Relaxed structures: MgZrNi2

The outermost plane of Mg on both faces of a (110) film of MgZrNi2 was replaced by Al, Zn or In. The film has 16 atoms in its cell. They relaxed, at the in-plane lattice that an earlier step gave it.

A (110) film of MgZrNi2, about 9 Å thick, relaxed in PBEsol (VASP):
16
Lattice="4.3644 0 0 0 6.1721 0 0 0 19.5507" pbc="T T F"
Mg 2.182 3.086 6.344
Zr 2.182 0 6.544
Ni 0 1.493 6.725
Ni 0 4.679 6.725
Ni 2.182 1.523 8.597
Ni 2.182 4.649 8.597
Zr 0 3.086 8.68
Mg 0 0 8.764
Mg 2.182 3.086 10.786
Zr 2.182 0 10.871
Ni 0 1.563 10.953
Ni 0 4.609 10.953
Ni 2.182 1.593 12.825
Ni 2.182 4.579 12.825
Zr 0 3.086 13.007
Mg 0 0 13.206

A (110) film of MgZrNi2, about 9 Å thick, with Al for the outermost Mg, relaxed in PBEsol (VASP):
16
Lattice="4.3644 0 0 0 6.1721 0 0 0 19.8656" pbc="T T F"
Zr 2.182 0 6.625
Ni 0 1.696 6.836
Al 2.182 3.086 6.781
Ni 0 4.476 6.836
Ni 2.182 1.465 8.697
Ni 2.182 4.707 8.697
Mg 0 0 8.83
Zr 0 3.086 8.905
Zr 2.182 0 10.961
Mg 2.182 3.086 11.035
Ni 0 1.621 11.169
Ni 0 4.551 11.169
Ni 2.182 1.39 13.03
Ni 2.182 4.782 13.03
Al 0 0 13.084
Zr 0 3.086 13.24

A (110) film of MgZrNi2, about 9 Å thick, with Zn for the outermost Mg, relaxed in PBEsol (VASP):
16
Lattice="4.3644 0 0 0 6.1721 0 0 0 19.8656" pbc="T T F"
Zr 2.182 0 6.689
Ni 0 1.635 6.84
Zn 2.182 3.086 6.798
Ni 0 4.538 6.84
Ni 2.182 1.463 8.778
Zr 0 3.086 8.85
Ni 2.182 4.709 8.778
Mg 0 0 8.858
Zr 2.182 0 11.016
Mg 2.182 3.086 11.008
Ni 0 1.623 11.087
Ni 0 4.549 11.087
Ni 2.182 1.452 13.025
Ni 2.182 4.721 13.025
Zn 0 0 13.068
Zr 0 3.086 13.177

A (110) film of MgZrNi2, about 9 Å thick, with In for the outermost Mg, relaxed in PBEsol (VASP):
16
Lattice="4.3644 0 0 0 6.1721 0 0 0 19.8656" pbc="T T F"
In 2.182 3.086 6.538
Zr 2.182 0 6.649
Ni 0 1.52 6.827
Ni 0 4.652 6.827
Ni 2.182 1.452 8.777
Zr 0 3.086 8.829
Ni 2.182 4.72 8.777
Mg 0 0 8.901
Zr 2.182 0 11.036
Mg 2.182 3.086 10.964
Ni 0 1.634 11.089
Ni 0 4.538 11.089
Ni 2.182 1.566 13.038
Ni 2.182 4.606 13.038
Zr 0 3.086 13.217
In 0 0 13.328
